Crystal record: FePtPd (P3m1)

This crystal was derived from FePtNi (P3m1; itself made from Ni by substitution) by replacing Ni by Pd.

Method
PBE: plane-wave DFT (VASP), gave the structure
PET-OMat-S: machine-learned potential, relaxed for itself
r2SCAN: meta-GGA DFT (VASP), at the PBE geometry

Computing times, on virtual CPUs of a shared server
Method | k-points | One run
PBE (VASP) | 16×16×6 | 2.6 min on 2 CPUs
r2SCAN (VASP) | 16×16×6 | 4.9 min on 4 CPUs
PET-OMat-S | n/a | under 1 s on 1 CPU
One run is the wall time to compute the 3-atom cell from scratch, at fixed geometry with those k-points, plus any analysis of its bands, orbitals and charges, which differs between methods.

The plasma energy is the unscreened one, from the bands' slopes on the Fermi surface, which was sampled on a fine grid of its own, and not on the k-mesh. It is not the plasmon's energy, which is shifted by transitions between bands. Among metals that have been measured, Drude fits to optical data mostly come within 10% of such values for simple and noble metals. They are up to about 40% lower for transition metals and their compounds, and lower still for strongly correlated ones. The mean over directions is a root mean square. Spin-orbit coupling can matter with Pt: in tests on metals with 5d elements, it lowered the plasma energy by 5% typically and 17% at most. Bulk FePtPd was computed with parallel spins. At its relaxed geometry under PBE, the lower of two antiparallel starts ends about 15 meV per magnetic atom lower, so the moment, gap and stability given are not the ground state's.

Structure
Trigonal, P3m1 (No. 156), with a = 2.753 Å, c = 6.645 Å
Fe 1a (0, 0, 0.999)
Pd 1c (2/3, 1/3, 0.683)
Pt 1b (1/3, 2/3, 0.318)

Properties
Method | Formation energy (eV/atom) | Spin moment per atom (μB) | Volume per atom (Å³) | Drude plasma energy (mean over directions), in eV
PBE | −0.123 | 1.22 | 14.54 | 6.45
PET-OMat-S | −0.134 | n/a | 14.49 | n/a
r2SCAN | n/a | 1.27 | n/a | n/a

It has no band gap in PBE, and the states at the Fermi level are mainly Fe d, Pt d and Pd d.

Stability
At 0 K, PET-OMat-S finds no imaginary vibration in a supercell of 48 atoms.